Relaxed structures from a DFT study of K on Si's site in Si3N4 (P63/m)

They can include metastable forms and reference structures, such as a clean host or a free molecule. Learned potentials proposed many of the starting structures, and made any amorphous part.

A periodic cell (KN96Si71, charge -3), relaxed in r2SCAN:
168
Lattice="0 13.1731 0 11.4083 6.5866 0 -3.8028 6.5866 -11.6244" pbc="T T T"
N -2.166 8.677 -10.898
N 3.763 10.947 -10.897
N 1.018 10.982 -10.898
Si -2.265 11.603 -10.897
Si 5.316 11.66 -10.9
Si 2.397 12.013 -10.899
N -2.285 13.411 -10.899
N 5.036 13.367 -10.901
K 7.559 13.534 -10.913
N 1.309 15.102 -10.9
Si -0.241 15.85 -10.9
N -2.769 17.586 -10.898
N 0.017 17.558 -10.901
N 4.771 17.618 -10.901
N 7.617 17.682 -10.894
Si 1.609 18.237 -10.9
Si 6.263 18.549 -10.9
Si -1.331 18.615 -10.897
N 1.412 19.962 -10.898
N 5.203 21.755 -10.898
Si 3.607 22.404 -10.898
Si -1.533 8.183 -9.48
N 6.227 11.238 -9.46
Si -2.411 14.319 -9.457
Si 4.018 17.071 -9.458
N -1.405 6.392 -9.443
N 0.086 8.795 -9.36
Si 0.211 10.508 -9.435
N -1.343 11.233 -9.43
N 2.348 12.955 -9.442
Si 5.117 14.36 -9.417
Si 2.16 14.681 -9.447
N -1.042 15.39 -9.432
N 3.715 15.374 -9.448
N 2.415 17.785 -9.439
N 6.134 19.558 -9.436
Si 1.407 20.906 -9.435
Si 6.012 21.258 -9.443
N 2.829 21.887 -9.445
N 7.602 21.951 -9.444
Si 7.808 23.66 -9.448
N 6.452 15.275 -9.298
Si 7.364 15.814 -8.069
Si -1.39 5.447 -7.997
N -2.402 8.577 -8.002
Si 3.598 9.243 -7.992
N 1.025 11 -7.972
N 3.787 10.953 -8.001
N 8.608 11.009 -7.995
Si -2.231 11.637 -8.01
Si 5.366 11.655 -7.992
Si 2.418 12.016 -7.986
N 5.076 13.335 -7.963
N -2.401 13.379 -7.994
N 1.343 15.131 -7.983
Si -0.226 15.86 -7.984
N -0.01 17.573 -7.983
N 4.792 17.6 -7.99
N 7.593 17.554 -7.958
Si 1.589 18.232 -7.989
Si 6.22 18.588 -8.011
N 1.421 19.954 -7.981
N 5.191 21.747 -7.984
Si -1.606 8.117 -6.555
Si 5.197 14.332 -6.557
N -1.418 6.385 -6.537
Si 1.372 7.738 -6.535
N 2.785 8.747 -6.541
N -0.001 8.781 -6.513
Si 0.199 10.5 -6.536
Si 7.805 10.5 -6.541
N -1.379 11.211 -6.536
N 6.219 11.201 -6.545
N 2.375 12.966 -6.533
Si 2.211 14.694 -6.54
N 6.61 15.324 -6.514
N -1.03 15.356 -6.539
N 3.801 15.368 -6.545
Si 4.009 17.082 -6.547
N 2.416 17.777 -6.532
N 6.187 19.549 -6.542
Si 8.984 20.91 -6.544
Si 6.015 21.27 -6.539
N 7.602 21.957 -6.539
N -0.01 4.389 -5.098
Si 1.583 5.057 -5.079
Si -1.387 5.432 -5.084
N 1.406 6.787 -5.082
N 5.172 8.555 -5.088
Si 3.588 9.259 -5.093
N 1.009 10.998 -5.078
N 3.791 10.977 -5.096
N 8.609 11.006 -5.091
Si 5.383 11.659 -5.093
Si 2.408 12.023 -5.082
N 5.203 13.377 -5.086
N 1.379 15.148 -5.091
N 8.991 15.149 -5.08
Si -0.213 15.839 -5.079
Si 7.397 15.836 -5.089
N 4.812 17.584 -5.091
N 7.6 17.561 -5.065
Si 9.187 18.246 -5.089
Si 6.218 18.599 -5.094
N 9.003 19.968 -5.092
N -1.001 15.327 -3.655
N 3.801 15.366 -3.656
N 2.423 4.62 -3.631
N 6.178 6.378 -3.643
Si 1.375 7.734 -3.627
Si 6.011 8.102 -3.634
N 0.001 8.782 -3.627
N 2.771 8.769 -3.645
N 7.599 8.783 -3.641
Si 0.2 10.5 -3.628
Si 7.808 10.498 -3.632
N 6.213 11.188 -3.645
N 2.382 12.972 -3.634
N 9.993 12.964 -3.633
Si 5.181 14.328 -3.639
Si 2.196 14.707 -3.616
Si 9.82 14.686 -3.635
N 6.594 15.333 -3.626
Si 4.005 17.084 -3.636
N 10.027 17.793 -3.631
Si 8.997 20.918 -3.621
N -0.012 4.383 -2.21
Si 1.573 5.047 -2.159
Si 6.223 5.428 -2.188
N 1.408 6.791 -2.179
N 5.141 8.541 -2.194
Si 3.575 9.274 -2.193
N 1.004 11.008 -2.174
N 3.791 10.986 -2.199
N 8.591 11.017 -2.191
Si 5.391 11.647 -2.185
Si 2.411 12.035 -2.173
Si 10.022 12.003 -2.165
N 5.224 13.368 -2.191
N 1.396 15.161 -2.168
N 8.998 15.162 -2.187
Si 7.403 15.829 -2.18
N 7.592 17.54 -2.166
N 4.828 17.587 -2.199
Si 9.169 18.242 -2.185
N 8.88 19.924 -2.212
Si -0.245 2.644 -2.102
N 10.24 8.705 -0.875
Si 8.914 7.775 -0.76
N 3.891 15.382 -0.812
Si 4.015 3.922 -0.738
N 2.46 4.644 -0.739
N 6.151 6.368 -0.732
Si 1.392 7.732 -0.715
Si 5.959 8.093 -0.728
N -0.002 8.777 -0.726
N 2.761 8.804 -0.746
N 7.512 8.787 -0.733
Si 0.203 10.486 -0.722
Si 7.822 10.483 -0.721
N 6.217 11.198 -0.737
N 2.4 12.979 -0.727
N 9.938 12.971 -0.739
Si 5.212 14.32 -0.738
Si 9.815 14.672 -0.73
Si 2.272 14.771 -0.692
N 6.633 15.301 -0.725
N 10.03 17.825 -0.714

A periodic cell (KN96Si71, charge +1), relaxed in r2SCAN:
168
Lattice="0 13.1731 0 11.4083 6.5866 0 -3.8028 6.5866 -11.6244" pbc="T T T"
K 6.856 17.128 -10.986
N -2.166 8.811 -10.881
N 1.112 10.937 -10.906
N 3.848 10.92 -10.897
Si -1.797 11.693 -10.9
Si 5.407 11.683 -10.897
Si 2.488 12.013 -10.903
N -2.43 13.29 -10.9
N 5.151 13.37 -10.899
N 1.351 15.134 -10.905
Si -0.225 15.842 -10.903
N -2.797 17.606 -10.895
N -0.051 17.566 -10.904
N 4.511 17.882 -10.9
Si 1.542 18.216 -10.899
Si -1.406 18.629 -10.896
Si 5.266 19.413 -10.894
N 1.421 19.95 -10.9
N 5.103 21.439 -10.892
Si 3.554 22.405 -10.894
N -2.45 9.962 -10.393
Si 2.209 14.687 -9.462
N -1.03 15.321 -9.46
N 3.784 15.389 -9.483
N 7.622 21.966 -9.469
N -1.431 6.386 -9.432
N 0.033 8.777 -9.418
Si 0.366 10.472 -9.402
N 6.22 11.172 -9.448
N -1.101 11.409 -9.364
N 2.393 12.954 -9.45
Si -2.423 14.308 -9.44
Si 5.219 14.353 -9.441
Si 3.919 17.095 -9.418
N 2.331 17.762 -9.421
N 6.088 19.607 -9.416
Si 1.393 20.88 -9.431
N 2.798 21.897 -9.43
Si 7.818 23.697 -9.441
Si -1.551 8.088 -9.332
N 6.543 15.302 -9.34
Si 6.053 21.338 -9.345
N 7.635 17.586 -8.109
Si -1.403 5.425 -7.967
Si 3.582 9.272 -7.968
N 3.815 10.968 -7.999
N 8.607 11.002 -7.985
Si -2.181 11.677 -7.975
Si 5.393 11.661 -7.988
Si 2.467 12.033 -7.976
N -2.424 13.39 -7.987
N 5.141 13.353 -7.985
N 1.367 15.131 -8.011
Si -0.217 15.828 -8.001
Si 7.38 15.818 -8.044
N -0.039 17.55 -7.981
N 4.786 17.62 -8.011
Si 1.544 18.225 -7.966
Si 6.218 18.589 -8.007
N 1.393 19.952 -7.976
N 5.184 21.782 -7.953
N -2.396 8.581 -7.943
N 1.118 10.943 -7.941
Si 5.208 14.339 -6.567
Si 2.226 14.7 -6.564
N -1.018 15.344 -6.552
N 3.814 15.378 -6.564
N 6.203 19.554 -6.559
N -1.408 6.378 -6.522
Si 1.384 7.736 -6.525
Si -1.584 8.106 -6.506
N 2.792 8.743 -6.527
N 0.009 8.779 -6.518
Si 0.232 10.493 -6.518
Si 7.806 10.505 -6.527
N -1.351 11.219 -6.535
N 6.229 11.205 -6.539
N 2.393 12.976 -6.532
N 6.61 15.363 -6.524
Si 4.009 17.091 -6.548
N 2.413 17.782 -6.535
Si 8.985 20.925 -6.526
Si 6.016 21.28 -6.509
N 7.603 21.961 -6.538
N 0.002 4.391 -5.058
Si 1.593 5.065 -5.08
Si -1.381 5.426 -5.07
N 1.406 6.788 -5.077
N 5.176 8.557 -5.071
Si 3.594 9.262 -5.077
N 1.025 10.999 -5.068
N 3.798 10.98 -5.088
N 8.617 11.007 -5.077
Si 5.388 11.665 -5.098
Si 2.422 12.026 -5.082
N 5.216 13.386 -5.101
N 8.992 15.149 -5.07
N 1.39 15.162 -5.123
Si -0.203 15.843 -5.101
Si 7.404 15.85 -5.091
N 4.824 17.603 -5.109
N 7.616 17.571 -5.104
Si 9.205 18.255 -5.082
Si 6.234 18.611 -5.1
N 9.012 19.974 -5.086
Si 5.196 14.331 -3.657
Si 2.231 14.718 -3.684
N -1 15.347 -3.669
N 3.824 15.379 -3.662
Si 4.036 17.092 -3.658
N 2.445 4.628 -3.634
N 6.201 6.39 -3.649
Si 1.381 7.744 -3.634
Si 6.02 8.112 -3.623
N 0.006 8.786 -3.614
N 2.784 8.755 -3.627
N 7.609 8.79 -3.625
Si 0.206 10.506 -3.627
Si 7.801 10.502 -3.633
N 6.208 11.194 -3.641
N 2.383 12.989 -3.634
N 10.005 12.963 -3.612
Si 9.827 14.693 -3.641
N 6.603 15.34 -3.634
N 10.038 17.796 -3.634
Si 8.997 20.919 -3.62
Si -0.224 2.622 -2.167
Si 1.61 5.07 -2.189
Si 6.266 5.451 -2.201
N 1.376 6.79 -2.179
N 5.17 8.556 -2.172
Si 3.582 9.256 -2.175
N 1.001 11.017 -2.169
N 3.749 10.984 -2.179
N 8.586 11.025 -2.166
Si 5.341 11.645 -2.212
Si 2.388 12.049 -2.18
Si 10.012 12 -2.166
N 5.201 13.37 -2.202
N 1.432 15.223 -2.241
N 8.994 15.2 -2.205
Si 7.392 15.86 -2.197
N 4.902 17.559 -2.229
N 7.615 17.558 -2.175
Si 9.194 18.247 -2.187
N 8.937 19.94 -2.197
N 0.012 4.392 -2.051
N 10.407 8.642 -0.852
Si 4.146 3.897 -0.774
N 2.61 4.709 -0.802
Si 7.713 10.514 -0.757
N 6.129 11.177 -0.757
N 9.885 13.018 -0.754
Si 2.279 14.754 -0.843
Si 9.857 14.751 -0.814
N 3.871 15.372 -0.762
N 6.202 6.375 -0.729
Si 1.378 7.719 -0.733
Si 9.034 7.753 -0.736
Si 6.019 8.107 -0.72
N 2.77 8.736 -0.721
N 0.017 8.793 -0.697
N 7.604 8.805 -0.698
Si 0.21 10.525 -0.722
N 2.347 13.03 -0.709
Si 5.214 14.292 -0.746
N 6.617 15.305 -0.736
N 10.02 17.76 -0.724

A periodic cell (KN96Si71, charge -2, atomic moments summing to 0.7 μB), relaxed in r2SCAN:
168
Lattice="0 13.1731 0 11.4083 6.5866 0 -3.8028 6.5866 -11.6244" pbc="T T T"
N -2.182 8.743 -10.894
N 1.027 10.984 -10.894
N 3.768 10.95 -10.894
Si -2.157 11.583 -10.895
Si 5.322 11.66 -10.897
Si 2.406 12.019 -10.895
N -2.344 13.361 -10.896
N 5.055 13.372 -10.899
K 7.574 13.53 -10.904
N 1.318 15.105 -10.897
Si -0.235 15.845 -10.895
N -2.765 17.58 -10.893
N 0.014 17.555 -10.898
N 4.774 17.599 -10.902
N 7.634 17.776 -10.887
Si 1.608 18.233 -10.898
Si -1.331 18.614 -10.896
Si 6.171 18.595 -10.901
N 1.417 19.958 -10.896
N 5.197 21.747 -10.896
Si 3.602 22.409 -10.896
N -1.413 6.406 -9.452
Si -1.536 8.198 -9.477
N 6.231 11.235 -9.459
N 0.089 8.791 -9.364
Si 0.242 10.497 -9.423
N -1.321 11.225 -9.416
N 2.354 12.955 -9.435
Si -2.419 14.309 -9.445
Si 5.128 14.367 -9.418
Si 2.161 14.68 -9.442
N -1.041 15.363 -9.437
N 3.72 15.371 -9.446
Si 4.012 17.063 -9.444
N 2.42 17.784 -9.439
N 6.144 19.556 -9.44
Si 1.413 20.899 -9.431
Si 6.013 21.269 -9.442
N 2.827 21.894 -9.441
N 7.606 21.946 -9.447
Si 7.812 23.66 -9.445
N 6.455 15.314 -9.314
Si 7.365 15.815 -8.06
Si -1.393 5.453 -8.002
N -2.4 8.586 -8
Si 3.599 9.246 -7.987
N 1.039 10.996 -7.963
N 3.796 10.956 -7.996
Si -2.22 11.639 -7.993
Si 5.375 11.658 -7.989
Si 2.429 12.019 -7.977
N 5.105 13.345 -7.969
N -2.406 13.374 -7.989
N 1.345 15.131 -7.979
Si -0.226 15.856 -7.985
N -0.016 17.573 -7.994
N 4.796 17.602 -7.989
N 7.603 17.557 -7.977
Si 1.588 18.225 -7.988
Si 6.223 18.585 -7.999
N 1.422 19.947 -7.979
N 5.191 21.739 -7.986
N 8.61 24.182 -7.995
Si -1.598 8.117 -6.555
Si 5.199 14.332 -6.551
N -1.415 6.385 -6.538
Si 1.378 7.735 -6.535
N 2.788 8.749 -6.535
N 0.006 8.78 -6.514
Si 0.207 10.497 -6.528
Si 7.809 10.501 -6.539
N -1.374 11.207 -6.53
N 6.223 11.201 -6.541
N 2.382 12.968 -6.525
Si 2.212 14.696 -6.534
N 6.611 15.329 -6.517
N -1.031 15.354 -6.54
N 3.804 15.369 -6.544
Si 4.01 17.083 -6.543
N 2.417 17.774 -6.532
N 6.195 19.55 -6.542
Si 8.985 20.91 -6.537
Si 6.018 21.271 -6.537
N 7.605 21.957 -6.539
N -0.007 4.388 -5.09
Si 1.585 5.058 -5.08
Si -1.384 5.432 -5.087
N 1.409 6.786 -5.081
N 5.175 8.554 -5.088
Si 3.59 9.259 -5.085
N 1.017 10.998 -5.074
N 3.796 10.975 -5.088
N 8.613 11.007 -5.089
Si 5.386 11.661 -5.089
Si 2.416 12.022 -5.074
N 5.208 13.38 -5.083
N 1.379 15.148 -5.084
N 8.994 15.148 -5.083
Si -0.212 15.838 -5.08
Si 7.401 15.837 -5.088
N 4.817 17.586 -5.091
N 7.606 17.561 -5.072
Si 9.194 18.246 -5.081
Si 6.224 18.599 -5.091
N 9.007 19.967 -5.086
N 2.43 4.616 -3.634
N 6.187 6.38 -3.642
Si 1.377 7.734 -3.628
Si 6.012 8.104 -3.631
N 0.005 8.784 -3.622
N 2.772 8.765 -3.636
N 7.601 8.784 -3.637
Si 0.207 10.502 -3.624
Si 7.808 10.498 -3.634
N 6.213 11.185 -3.641
N 2.385 12.973 -3.624
N 9.998 12.967 -3.634
Si 5.187 14.326 -3.633
Si 2.202 14.706 -3.614
Si 9.823 14.69 -3.637
N -0.998 15.333 -3.649
N 6.596 15.337 -3.628
N 3.807 15.365 -3.65
Si 4.014 17.081 -3.638
N 10.034 17.794 -3.625
Si 9 20.921 -3.621
N -0.006 4.386 -2.185
Si 1.582 5.048 -2.172
Si 6.232 5.431 -2.188
N 1.407 6.785 -2.178
N 5.145 8.543 -2.19
Si 3.575 9.268 -2.183
N 1.009 11.005 -2.167
N 3.789 10.983 -2.18
N 8.596 11.019 -2.191
Si 5.39 11.644 -2.183
Si 2.412 12.038 -2.164
Si 10.024 12.004 -2.177
N 5.225 13.364 -2.186
N 1.399 15.169 -2.165
N 8.998 15.156 -2.184
Si 7.404 15.833 -2.182
N 7.6 17.544 -2.167
N 4.839 17.584 -2.2
Si 9.179 18.244 -2.179
N 8.909 19.933 -2.203
Si -0.243 2.644 -2.106
N 10.249 8.74 -0.852
Si 8.928 7.783 -0.754
N 3.891 15.378 -0.801
Si 4.046 3.911 -0.741
N 2.48 4.636 -0.749
N 6.158 6.368 -0.73
Si 1.382 7.722 -0.721
Si 5.963 8.091 -0.726
N 0.001 8.773 -0.718
N 2.762 8.775 -0.731
N 7.519 8.784 -0.732
Si 0.207 10.487 -0.718
Si 7.814 10.476 -0.734
N 6.221 11.197 -0.733
N 2.391 12.992 -0.716
N 9.943 12.971 -0.735
Si 5.217 14.315 -0.735
Si 9.814 14.685 -0.728
Si 2.267 14.785 -0.687
N 6.631 15.309 -0.726
N 10.036 17.823 -0.709

A periodic cell (KN96Si71, charge +2, atomic moments summing to 0.7 μB), relaxed in r2SCAN:
168
Lattice="0 13.1731 0 11.4083 6.5866 0 -3.8028 6.5866 -11.6244" pbc="T T T"
K 6.879 17.195 -11.043
N -2.168 8.801 -10.874
N 1.113 10.942 -10.905
N 3.855 10.927 -10.896
Si -1.789 11.695 -10.902
Si 5.421 11.669 -10.896
Si 2.49 12.012 -10.905
N -2.428 13.286 -10.9
N 5.199 13.375 -10.885
N 1.357 15.133 -10.904
Si -0.223 15.84 -10.904
N -2.792 17.602 -10.896
N -0.045 17.563 -10.904
N 4.517 17.882 -10.9
Si 1.544 18.217 -10.903
Si -1.4 18.622 -10.901
Si 5.255 19.427 -10.898
N 1.43 19.95 -10.9
N 5.104 21.44 -10.893
Si 3.558 22.409 -10.895
N -2.467 9.946 -10.389
Si 2.194 14.685 -9.46
N -1.024 15.319 -9.459
N 3.779 15.399 -9.48
N 7.625 21.96 -9.47
N -1.424 6.376 -9.434
N 0.04 8.775 -9.417
Si 0.371 10.47 -9.404
N 6.229 11.163 -9.446
N -1.106 11.394 -9.366
N 2.419 12.958 -9.449
Si -2.419 14.308 -9.442
Si 5.135 14.317 -9.433
Si 3.912 17.112 -9.428
N 2.333 17.769 -9.419
N 6.08 19.608 -9.416
Si 1.405 20.878 -9.432
N 2.802 21.904 -9.43
Si 7.829 23.688 -9.442
Si -1.527 8.072 -9.341
N 6.467 15.384 -9.316
Si 6.054 21.341 -9.345
N 7.638 17.595 -8.111
Si -1.397 5.415 -7.968
N -2.423 8.543 -7.966
Si 3.585 9.273 -7.965
N 3.82 10.972 -7.999
Si 5.404 11.641 -7.986
Si -2.165 11.689 -7.976
Si 2.468 12.03 -7.974
N -2.422 13.391 -7.987
N 5.187 13.353 -7.986
N 1.37 15.128 -8.007
Si -0.216 15.825 -7.997
Si 7.412 15.861 -7.984
N -0.032 17.545 -7.979
N 4.817 17.577 -8.021
Si 1.546 18.227 -7.963
Si 6.215 18.602 -8.008
N 1.396 19.953 -7.978
N 5.187 21.785 -7.952
N 8.613 24.168 -7.986
N 1.117 10.947 -7.944
Si 2.225 14.694 -6.559
N 3.82 15.367 -6.569
N 6.197 19.553 -6.56
N -1.407 6.371 -6.526
Si 1.383 7.736 -6.527
Si -1.588 8.09 -6.507
N 2.788 8.748 -6.528
N -0.002 8.776 -6.534
Si 0.232 10.491 -6.519
Si 7.813 10.5 -6.525
N -1.353 11.213 -6.537
N 6.237 11.202 -6.537
N 2.405 12.973 -6.532
Si 5.21 14.332 -6.55
N -1.015 15.342 -6.548
N 6.607 15.373 -6.521
Si 4.015 17.079 -6.545
N 2.427 17.783 -6.541
Si 8.988 20.925 -6.522
Si 6.018 21.283 -6.508
N 7.606 21.957 -6.538
N 0.011 4.389 -5.061
Si 1.602 5.065 -5.082
Si -1.375 5.421 -5.071
N 1.407 6.788 -5.08
N 5.178 8.556 -5.071
Si 3.594 9.26 -5.075
N 1.027 10.996 -5.072
N 3.802 10.978 -5.088
N 8.624 11.001 -5.077
Si 5.394 11.656 -5.093
Si 2.425 12.022 -5.08
N 5.228 13.381 -5.097
N 8.987 15.143 -5.077
N 1.395 15.16 -5.121
Si -0.198 15.841 -5.097
Si 7.406 15.855 -5.076
N 4.832 17.593 -5.11
N 7.619 17.571 -5.109
Si 9.209 18.255 -5.081
Si 6.234 18.611 -5.098
N 9.015 19.972 -5.085
N 6.205 6.389 -3.65
Si 5.199 14.328 -3.651
Si 2.236 14.715 -3.682
N -0.995 15.344 -3.663
N 3.829 15.376 -3.662
Si 4.041 17.09 -3.655
N 2.452 4.628 -3.636
Si 1.385 7.742 -3.635
Si 6.023 8.112 -3.623
N 0.008 8.784 -3.622
N 2.787 8.753 -3.626
N 7.613 8.788 -3.623
Si 0.21 10.504 -3.628
Si 7.806 10.499 -3.632
N 6.214 11.19 -3.639
N 2.388 12.986 -3.635
N 10.007 12.963 -3.617
Si 9.83 14.692 -3.645
N 6.603 15.341 -3.631
N 10.041 17.794 -3.635
Si 9.002 20.919 -3.619
Si -0.215 2.623 -2.165
Si 1.613 5.069 -2.193
Si 6.272 5.452 -2.201
N 1.379 6.787 -2.18
N 5.177 8.556 -2.171
Si 3.586 9.253 -2.175
N 1.006 11.014 -2.172
N 3.754 10.981 -2.178
N 8.593 11.021 -2.166
Si 5.345 11.641 -2.212
Si 2.393 12.045 -2.182
Si 10.014 12.003 -2.173
N 5.208 13.368 -2.199
N 1.438 15.222 -2.239
N 8.997 15.2 -2.21
Si 7.396 15.862 -2.195
N 4.906 17.561 -2.227
N 7.62 17.559 -2.176
Si 9.2 18.247 -2.187
N 8.946 19.942 -2.191
N 0.014 4.394 -2.056
Si 4.15 3.895 -0.776
N 2.608 4.698 -0.801
N 10.428 8.646 -0.832
Si 7.717 10.516 -0.76
N 6.134 11.174 -0.756
N 9.882 13.018 -0.756
Si 2.287 14.75 -0.844
Si 9.86 14.751 -0.818
N 3.876 15.371 -0.757
N 6.218 6.376 -0.726
Si 1.381 7.717 -0.735
Si 9.048 7.763 -0.741
Si 6.026 8.107 -0.722
N 2.774 8.732 -0.72
N 0.021 8.79 -0.698
N 7.615 8.804 -0.688
Si 0.217 10.521 -0.725
N 2.351 13.027 -0.709
Si 5.22 14.292 -0.746
N 6.62 15.311 -0.736
N 10.028 17.761 -0.723

A periodic cell (KN96Si71, charge +2, atomic moments summing to 0.7 μB), relaxed in r2SCAN:
168
Lattice="0 13.1731 0 11.4083 6.5866 0 -3.8028 6.5866 -11.6244" pbc="T T T"
K 7.603 13.459 -11.023
N -2.199 8.693 -10.88
N 1.017 11.01 -10.903
N 3.784 10.964 -10.906
Si 5.339 11.662 -10.912
Si -1.63 11.884 -10.928
Si 2.43 12.032 -10.907
N -2.356 13.379 -10.897
N 5.111 13.411 -10.908
N 1.326 15.092 -10.902
Si -0.225 15.839 -10.903
N 0.011 17.541 -10.898
N -2.757 17.56 -10.91
N 4.671 17.594 -10.899
Si 1.584 18.236 -10.912
Si -1.327 18.588 -10.901
N 1.43 19.959 -10.895
N 5.185 21.713 -10.888
Si 3.605 22.419 -10.898
Si 6.031 18.552 -10.784
N 6.985 17.044 -9.723
Si -1.507 8.131 -9.477
N 6.254 11.249 -9.487
Si 5.119 14.436 -9.515
N 7.6 21.956 -9.457
Si 7.827 23.673 -9.457
N -1.416 6.378 -9.446
N 0.089 8.77 -9.372
N 2.818 8.772 -9.435
Si 0.323 10.445 -9.419
N -1.26 11.245 -9.437
N 2.391 12.965 -9.445
Si -2.428 14.363 -9.424
Si 2.164 14.678 -9.448
N -1.025 15.347 -9.438
N 3.738 15.404 -9.447
N 6.566 15.697 -9.393
Si 3.912 17.102 -9.428
N 2.364 17.794 -9.433
N 6.178 19.567 -9.423
Si 1.444 20.891 -9.431
Si 6.009 21.306 -9.433
N 7.534 17.515 -8.333
N 5.335 13.479 -8.066
Si -1.392 5.433 -7.984
N -2.376 8.529 -7.976
Si 3.615 9.298 -7.984
N 1.061 10.998 -7.97
N 3.846 11.022 -8.01
Si -2.15 11.7 -8.044
Si 5.435 11.715 -8.024
Si 2.449 12.036 -7.982
N -2.422 13.381 -7.997
N 1.363 15.135 -7.988
Si -0.213 15.85 -7.978
N -0.022 17.563 -7.98
N 4.754 17.61 -7.991
Si 1.56 18.239 -7.971
Si 6.102 18.645 -7.978
N 1.435 19.959 -7.977
N 5.19 21.74 -7.983
N 8.614 24.176 -8.001
Si 7.467 15.726 -7.905
N -1.409 11.183 -6.586
N 6.239 11.236 -6.565
N 3.813 15.373 -6.562
N -1.4 6.363 -6.517
Si 1.407 7.745 -6.536
Si -1.555 8.077 -6.5
N 0.016 8.78 -6.523
N 2.797 8.782 -6.547
Si 0.219 10.491 -6.538
Si 7.816 10.513 -6.54
N 2.421 12.977 -6.537
Si 5.196 14.349 -6.547
Si 2.215 14.697 -6.534
N -1.013 15.344 -6.535
N 6.621 15.349 -6.495
Si 3.981 17.086 -6.526
N 2.403 17.773 -6.531
N 6.216 19.547 -6.543
Si 8.993 20.93 -6.521
Si 6.025 21.292 -6.531
N 7.611 21.963 -6.548
N 7.613 17.555 -5.177
N 0.004 4.378 -5.061
Si 1.586 5.061 -5.076
Si -1.374 5.411 -5.058
N 1.421 6.789 -5.091
N 5.181 8.546 -5.089
Si 3.599 9.265 -5.087
N 1 11.017 -5.091
N 3.801 10.98 -5.097
N 8.619 11.002 -5.086
Si 5.391 11.658 -5.104
Si 2.421 12.024 -5.081
N 5.22 13.385 -5.11
N 1.394 15.144 -5.085
N 9.005 15.122 -5.055
Si -0.196 15.83 -5.066
N 4.821 17.584 -5.1
Si 9.2 18.252 -5.099
Si 6.223 18.593 -5.087
N 9.019 19.965 -5.094
Si 7.431 15.833 -5.043
N 6.215 11.188 -3.654
N 10.027 17.777 -3.651
N 2.439 4.615 -3.631
N 6.215 6.369 -3.649
Si 1.389 7.737 -3.644
Si 6.024 8.099 -3.635
N 0.006 8.773 -3.62
N 2.776 8.767 -3.646
N 7.612 8.782 -3.64
Si 0.206 10.492 -3.637
Si 7.807 10.499 -3.639
N 10.029 12.932 -3.589
N 2.389 12.966 -3.629
Si 5.189 14.324 -3.642
Si 2.209 14.695 -3.615
Si 9.839 14.651 -3.602
N -0.987 15.331 -3.632
N 6.606 15.335 -3.619
N 3.812 15.364 -3.649
Si 4.021 17.075 -3.645
Si 9.009 20.923 -3.627
Si 1.585 5.056 -2.196
Si 6.265 5.42 -2.2
N 1.41 6.783 -2.186
N 5.146 8.529 -2.199
Si 3.583 9.262 -2.197
N 1.003 10.993 -2.176
N 3.782 10.974 -2.187
N 8.589 11.018 -2.179
Si 5.375 11.642 -2.204
Si 2.409 12.024 -2.176
N 5.229 13.364 -2.197
N 1.409 15.156 -2.153
Si 7.422 15.811 -2.166
N 7.628 17.525 -2.194
N 4.873 17.567 -2.217
Si 9.196 18.243 -2.198
N 8.931 19.934 -2.208
Si -0.228 2.625 -2.09
N 0.023 4.366 -2.082
Si 10.036 11.957 -2.138
N 8.994 15.068 -2.142
Si 4.117 3.864 -0.775
N 2.543 4.657 -0.779
Si 1.38 7.754 -0.768
Si 8.934 7.801 -0.794
N 10.259 8.768 -0.807
Si 7.759 10.47 -0.763
N 3.888 15.36 -0.777
N 6.182 6.361 -0.742
Si 5.962 8.08 -0.741
N -0.01 8.751 -0.708
N 2.772 8.76 -0.735
N 7.517 8.778 -0.737
Si 0.204 10.472 -0.732
N 6.19 11.193 -0.746
N 2.397 12.974 -0.716
Si 5.229 14.297 -0.741
Si 9.826 14.624 -0.69
Si 2.277 14.746 -0.699
N 6.617 15.325 -0.717
N 10.04 17.821 -0.72
N 10.052 12.864 -0.623
